Relaxed structures: CsMg2Zn2As3

One point defect at a time was put into CsMg2Zn2As3: As-on-Mg antisite; Cs interstitial; Ar interstitial. The perfect cell has 32 atoms. Its lattice was held, and the atoms relaxed.

CsMg2Zn2As3 (P-4m2), relaxed in r2SCAN (our DFT code):
{"group": "P-4m2", "cell": {"a": 4.305, "c": 10.77}, "sites": [["As", "1d", 0, 0, 0.5], ["As", "2f", 0.5, 0.5, 0.2188], ["Cs", "1a", 0, 0, 0], ["Mg", "2g", 0, 0.5, 0.3511], ["Zn", "2g", 0, 0.5, 0.66]]}

CsMg2Zn2As3 (P-4m2), relaxed in PBEsol (our DFT code):
{"group": "P-4m2", "cell": {"a": 4.277, "c": 10.574}, "sites": [["As", "1d", 0, 0, 0.5], ["As", "2f", 0.5, 0.5, 0.2121], ["Cs", "1a", 0, 0, 0], ["Mg", "2g", 0, 0.5, 0.3483], ["Zn", "2g", 0, 0.5, 0.6617]]}

CsMg2Zn2As3 (P-4m2), relaxed in r2SCAN+D3(BJ) (our DFT code):
{"group": "P-4m2", "cell": {"a": 4.274, "c": 10.634}, "sites": [["As", "1d", 0, 0, 0.5], ["As", "2f", 0.5, 0.5, 0.2158], ["Cs", "1a", 0, 0, 0], ["Mg", "2g", 0, 0.5, 0.3498], ["Zn", "2g", 0, 0.5, 0.6608]]}

CsMg2Zn2As3 (P-4m2), relaxed in LDA (CP2K):
{"group": "P-4m2", "cell": {"a": 4.247, "c": 10.407}, "sites": [["As", "1d", 0, 0, 0.5], ["As", "2f", 0.5, 0.5, 0.2082], ["Cs", "1a", 0, 0, 0], ["Mg", "2g", 0, 0.5, 0.3471], ["Zn", "2g", 0, 0.5, 0.6639]]}

A neutral As-on-Mg antisite in CsMg2Zn2As3 (P-4m2), 32-atom cell, spin-polarized, relaxed in r2SCAN (our DFT code):
32
Lattice="0 8.6091 0 -8.6091 0 0 4.3045 4.3045 10.7702" pbc="T T T"
As -6.412 2.152 2.295
As -2.197 2.152 2.295
As -6.463 6.457 2.347
As -2.146 6.457 2.347
As 0 2.152 3.514
Zn -6.458 4.337 3.687
Zn -2.151 4.337 3.687
Zn -6.458 8.576 3.687
Zn -2.151 8.576 3.687
Mg -4.305 6.457 3.772
Mg 0 6.457 3.798
Mg -4.305 2.152 3.915
As -4.305 4.322 5.402
As 0 4.327 5.405
As -4.305 8.591 5.402
As 0 8.587 5.405
Mg -2.137 4.318 7.008
Mg 2.137 4.318 7.008
Zn 0 6.457 7.05
Mg -2.137 8.595 7.008
Mg 2.137 8.595 7.008
Zn 0 10.761 7.058
Zn -4.305 6.457 7.233
Zn -4.305 10.761 7.155
As -2.143 10.761 8.412
As 2.143 10.761 8.412
As -2.147 6.457 8.46
As 2.147 6.457 8.46
Cs 0 8.652 10.711
Cs 0 12.87 10.711
Cs -4.305 8.635 10.761
Cs -4.305 12.888 10.761

A neutral As-on-Mg antisite in CsMg2Zn2As3 (P-4m2), 32-atom cell, spin-polarized, relaxed in PBEsol (our DFT code) (doubtful):
32
Lattice="0 8.5544 0 -8.5544 0 0 4.2772 4.2772 10.574" pbc="T T T"
As -6.388 2.139 2.227
As -2.166 2.139 2.227
As -6.423 6.416 2.226
As -2.132 6.416 2.226
As 0 2.139 3.525
Zn -6.398 4.315 3.598
Zn -2.156 4.315 3.598
Zn -6.398 8.517 3.598
Zn -2.156 8.517 3.598
Mg -4.277 6.416 3.663
Mg 0 6.416 3.696
Mg -4.277 2.139 3.806
As -4.277 4.303 5.305
As 0 4.259 5.255
As -4.277 8.528 5.305
As 0 8.573 5.255
Mg -2.117 4.283 6.892
Mg 2.117 4.283 6.892
Zn 0 6.416 6.938
Mg -2.117 8.548 6.892
Mg 2.117 8.548 6.892
Zn -4.277 10.693 7.03
Zn 0 10.693 6.989
Zn -4.277 6.416 7.112
As -2.133 10.693 8.332
As 2.133 10.693 8.332
As -2.124 6.416 8.356
As 2.124 6.416 8.356
Cs 0 8.588 10.534
Cs 0 12.798 10.534
Cs -4.277 8.572 10.57
Cs -4.277 12.814 10.57

A neutral As-on-Mg antisite in CsMg2Zn2As3 (P-4m2), 32-atom cell, spin-polarized, relaxed in r2SCAN+D3(BJ) (our DFT code):
32
Lattice="0 8.5471 0 -8.5471 0 0 4.2735 4.2735 10.6338" pbc="T T T"
As -6.361 2.137 2.232
As -2.186 2.137 2.232
As -6.418 6.41 2.285
As -2.129 6.41 2.285
As 0 2.137 3.452
Zn -6.412 4.305 3.632
Zn -2.136 4.305 3.632
Zn -6.412 8.515 3.632
Zn -2.136 8.515 3.632
Mg -4.274 6.41 3.709
Mg 0 6.41 3.739
Mg -4.274 2.137 3.851
As -4.274 4.292 5.335
As 0 4.291 5.334
As -4.274 8.528 5.335
As 0 8.529 5.334
Mg -2.121 4.287 6.933
Mg 2.121 4.287 6.933
Mg -2.121 8.534 6.933
Mg 2.121 8.534 6.933
Zn 0 6.41 6.979
Zn 0 10.684 6.981
Zn -4.274 6.41 7.143
Zn -4.274 10.684 7.071
As -2.128 10.684 8.338
As 2.128 10.684 8.338
As -2.132 6.41 8.385
As 2.132 6.41 8.385
Cs -4.274 8.574 10.624
Cs 0 8.592 10.581
Cs -4.274 12.794 10.624
Cs 0 12.776 10.581

A neutral Cs interstitial in CsMg2Zn2As3 (P-4m2), 32-atom cell, relaxed in r2SCAN (our DFT code):
{"group": "I-4m2", "cell": {"a": 8.609, "c": 21.54}, "sites": [["As", "4e", 0, 0, 0.0986], ["As", "4e", 0, 0, 0.3977], ["As", "4f", 0, 0.5, 0.0991], ["As", "4f", 0, 0.5, 0.6052], ["As", "8h", 0.2413, 0.2587, 0.75], ["Cs", "2c", 0, 0.5, 0.25], ["Cs", "8g", 0.2466, 0.2466, 0.5], ["Mg", "8i", 0, 0.2331, 0.3318], ["Mg", "8i", 0, 0.2502, 0.8271], ["Zn", "8i", 0, 0.2415, 0.1521], ["Zn", "8i", 0, 0.2577, 0.669]]}

A neutral Cs interstitial in CsMg2Zn2As3 (P-4m2), 32-atom cell, relaxed in PBEsol (our DFT code):
{"group": "I-4m2", "cell": {"a": 8.554, "c": 21.148}, "sites": [["As", "4e", 0, 0, 0.0954], ["As", "4e", 0, 0, 0.4017], ["As", "4f", 0, 0.5, 0.0969], ["As", "4f", 0, 0.5, 0.6016], ["As", "8h", 0.2419, 0.2581, 0.75], ["Cs", "2c", 0, 0.5, 0.25], ["Cs", "8g", 0.2471, 0.2471, 0.5], ["Mg", "8i", 0, 0.2326, 0.3332], ["Mg", "8i", 0, 0.2502, 0.8288], ["Zn", "8i", 0, 0.2405, 0.1527], ["Zn", "8i", 0, 0.2578, 0.6678]]}

A neutral Cs interstitial in CsMg2Zn2As3 (P-4m2), 32-atom cell, relaxed in r2SCAN+D3(BJ) (our DFT code):
{"group": "I-4m2", "cell": {"a": 8.547, "c": 21.268}, "sites": [["As", "4e", 0, 0, 0.0972], ["As", "4e", 0, 0, 0.3991], ["As", "4f", 0, 0.5, 0.098], ["As", "4f", 0, 0.5, 0.6036], ["As", "8h", 0.2411, 0.2589, 0.75], ["Cs", "2c", 0, 0.5, 0.25], ["Cs", "8g", 0.2465, 0.2465, 0.5], ["Mg", "8i", 0, 0.2332, 0.3322], ["Mg", "8i", 0, 0.2501, 0.8279], ["Zn", "8i", 0, 0.2411, 0.1521], ["Zn", "8i", 0, 0.2576, 0.6685]]}

A neutral Cs interstitial in CsMg2Zn2As3 (P-4m2), 32-atom cell, relaxed in LDA (CP2K):
{"group": "I-4m2", "cell": {"a": 8.493, "c": 20.815}, "sites": [["As", "4e", 0, 0, 0.0945], ["As", "4e", 0, 0, 0.404], ["As", "4f", 0, 0.5, 0.096], ["As", "4f", 0, 0.5, 0.5999], ["As", "8h", 0.2409, 0.2591, 0.75], ["Cs", "2c", 0, 0.5, 0.25], ["Cs", "8g", 0.2477, 0.2477, 0.5], ["Mg", "8i", 0, 0.2301, 0.3334], ["Mg", "8i", 0, 0.2507, 0.8289], ["Zn", "8i", 0, 0.24, 0.1536], ["Zn", "8i", 0, 0.2582, 0.6676]]}

A neutral Ar interstitial in CsMg2Zn2As3 (P-4m2), 32-atom cell, relaxed in r2SCAN (our DFT code):
33
Lattice="0 8.6091 0 -8.6091 0 0 4.3045 4.3045 10.7702" pbc="T T T"
Cs -4.499 8.505 0.008
Ar -1.552 0.88 0.065
As -6.453 2.111 2.365
As -2.081 6.532 2.383
As -2.231 2.406 2.54
As -6.306 6.326 2.468
Zn -6.423 8.57 3.644
Zn -2.121 8.732 3.611
Mg -0.007 2.201 3.75
Zn -6.411 4.24 3.772
Zn -2.131 4.441 3.839
Mg 0.08 6.456 3.765
Mg -4.351 2.201 3.865
Mg -4.189 6.47 3.859
As 0.029 8.639 5.287
As 0.067 4.325 5.406
As -4.256 8.64 5.367
As -4.294 4.338 5.484
Mg -2.102 8.51 6.895
Mg 2.18 8.726 6.86
Mg -2.098 4.25 6.995
Zn -0.018 6.481 6.996
Zn 0.127 10.753 6.998
Mg 2.176 4.386 7.081
Zn -4.334 6.465 7.127
Zn -4.221 10.75 7.099
As 2.059 6.65 8.259
As -1.971 10.629 8.275
As -2.153 6.403 8.386
As 2.235 10.798 8.405
Cs -4.31 8.249 10.745
Cs -3.68 11.893 10.725
Cs 0.061 8.58 10.767

A neutral Ar interstitial in CsMg2Zn2As3 (P-4m2), 32-atom cell, relaxed in PBEsol (our DFT code):
33
Lattice="0 8.5544 0 -8.5544 0 0 4.2772 4.2772 10.574" pbc="T T T"
Ar -1.745 0.766 0.1
As -6.397 2.08 2.24
As -6.279 6.253 2.338
As -2.069 6.507 2.279
As -2.181 2.448 2.442
Zn -6.371 8.501 3.545
Zn -2.102 8.702 3.523
Mg -4.306 2.192 3.75
Mg 0.02 2.194 3.663
Zn -6.362 4.199 3.688
Mg 0.08 6.411 3.669
Zn -2.103 4.443 3.785
Mg -4.172 6.421 3.751
As -4.215 8.586 5.248
As 0.037 8.582 5.185
As 0.093 4.301 5.327
As -4.271 4.308 5.39
Mg 2.179 8.692 6.736
Mg -2.08 8.428 6.781
Mg -2.076 4.204 6.889
Zn 0.011 6.44 6.904
Zn 0.126 10.682 6.899
Mg 2.175 4.372 7.016
Zn -4.288 6.431 7.006
Zn -4.199 10.678 6.984
As 2.085 6.649 8.179
As -1.973 10.528 8.188
As -2.123 6.343 8.302
As 2.221 10.726 8.329
Cs -4.269 8.269 10.548
Cs -3.662 11.988 10.517
Cs 0.06 8.491 10.566
Cs -0.28 12.598 10.564

A neutral Ar interstitial in CsMg2Zn2As3 (P-4m2), 32-atom cell, relaxed in r2SCAN+D3(BJ) (our DFT code):
33
Lattice="0 8.5471 0 -8.5471 0 0 4.2735 4.2735 10.6338" pbc="T T T"
Ar -1.297 1.039 0.033
Cs -4.242 4.246 -0.001
Cs -4.261 8.497 0.015
As -6.434 2.069 2.295
As -2.063 6.474 2.313
As -6.244 6.239 2.427
As -2.281 2.369 2.48
Zn -6.385 8.481 3.589
Zn -2.124 8.655 3.551
Mg -0.047 2.166 3.658
Zn -6.379 4.175 3.726
Mg 0.08 6.39 3.696
Mg -4.366 2.163 3.83
Zn -2.135 4.39 3.78
Mg -4.149 6.403 3.813
As 0.006 8.565 5.204
As 0.04 4.268 5.324
As -4.252 8.553 5.31
As -4.28 4.29 5.43
Mg -2.108 8.423 6.813
Mg 2.137 8.66 6.788
Mg -2.096 4.2 6.928
Zn -0.068 6.424 6.882
Zn 0.123 10.665 6.903
Mg 2.133 4.346 7.001
Zn -4.193 10.665 7.035
Zn -4.346 6.408 7.074
As 1.968 6.595 8.172
As -1.947 10.521 8.191
As -2.171 6.339 8.32
As 2.218 10.718 8.338
Cs 4.264 8.355 10.61
Cs -3.479 11.927 10.613
